Crystal record: AgMnP2O7 (P21)

The starting structure is that of LiFeP2O7 (P21), with Fe replaced by Mn, and Li replaced by Ag.

Method
VASP relaxed the atoms and the lattice in PBE+U, with PBE PAW potentials (O, P, Mn_pv, Ag), a 520 eV cutoff, Gaussian smearing of 0.05 eV, U = 3.9 eV on Mn d and 5×3×3 k-points along the computed cell's own vectors. r2SCAN was run once at that geometry, with no U, from the same starting spins. The spins are collinear and spin–orbit coupling is left out, so no moment has an orbital part. An atom's moment is the part within a sphere round it, so the atoms' moments needn't add up to the cell's. In a test, such moments on V to Ni lay typically 0.2 to 0.4 μB from measured ordered moments. In a test, a search of spin orders like the one below ended with antiparallel spins for three in four known antiferromagnets, and with parallel ones for seven in eight ferromagnets.

Computing times, on virtual CPUs of a shared Intel Xeon server
Method | k-points | Work | Runs | Total CPU time
PBE+U (VASP) | 5×3×3 | 1 cell of 22 atoms, relaxed | 3 | 47 min
r2SCAN (VASP) | 5×3×3 | 1 cell of 22 atoms, fixed geometry | 1 | 47 min
A total includes any relaxation, mostly from another method's geometry, and further runs for band edges, spin states, other properties or references, whose cells and meshes can differ.

The atoms moved far, or the cell changed much in shape, as it relaxed. So its bonds may not be those of the starting structure. The PBE+U formation energy is against the pure elements, each relaxed by the same method but with no U on Mn. It includes the fitted corrections of Wang et al. (2021) that the Materials Project uses: −0.687 eV for each O and −1.668 eV for each Mn. In a test on known compounds, such values lay typically 0.05 eV per atom from measured enthalpies, and over 0.18 in one case of ten. It doesn't show whether the crystal is stable against other compounds.

Results
Net spin moment of the 22-atom cell: PBE+U gives 8.00 μB, r2SCAN gives 8.00 μB
Formation energy: PBE+U gives −2.250 eV/atom
Volume: PBE+U gives 12.82 Å³ per atom

In PBE+U the state given has parallel spins, and a gap at the computed k-points. Its spins started with sizes of 5 μB on Mn. The crystal was first relaxed from a start with parallel spins, and one other pattern of signs was then tried at that geometry. The first state is the one given. The other had antiparallel spins that cancel, and lay 12 meV per atom of Mn above it. An order that wasn't tried may lie lower. The relaxation kept the symmetry of the atoms and their starting spins. Any distortions of under 0.02 Å were then averaged out.

Structure
The crystal is monoclinic, P21 (No. 4), with a = 4.837 Å, b = 8.446 Å, c = 7.222 Å, β = 107.1°. These and the sites are of the conventional cell, and the computed one has 22 atoms.

Element | Site | Position | Spin moment in PBE+U (μB) | Spin moment in r2SCAN (μB)
O | 2a | 0.4230, 0.1563, 0.2997 | 0.00 | 0.00
O | 2a | 0.9546, 0.3122, 0.1858 | −0.03 | −0.01
O | 2a | 0.1473, 0.1576, 0.9511 | 0.01 | 0.03
O | 2a | 0.1562, 0.5596, 0.4488 | −0.01 | 0.00
O | 2a | 0.2645, 0.8602, 0.4749 | 0.01 | 0.02
O | 2a | 0.4201, 0.1775, 0.6533 | −0.03 | −0.01
O | 2a | 0.4020, 0.4117, 0.1004 | −0.02 | −0.01
P | 2a | 0.2224, 0.2645, 0.1263 | 0.01 | 0.02
P | 2a | 0.6177, 0.1933, 0.5211 | 0.01 | 0.01
Mn | 2a | 0.7779, 0.4976, 0.2650 | 3.95 | 3.82
Ag | 2a | 0.1994, 0.4297, 0.7565 | −0.02 | −0.01